Relaxed structures: AlCu

In AlCu, every Cu atom was replaced by Ni or Ag. Each began in the structure of AlCu, and the atoms and the lattice relaxed within its symmetry.

AlCu (R-3m), relaxed in PBE (Quantum ESPRESSO):
{"group": "R-3m", "cell": {"a": 2.777, "c": 12.336}, "sites": [["Al", "3a", 0, 0, 0], ["Cu", "3b", 0, 0, 0.5]]}
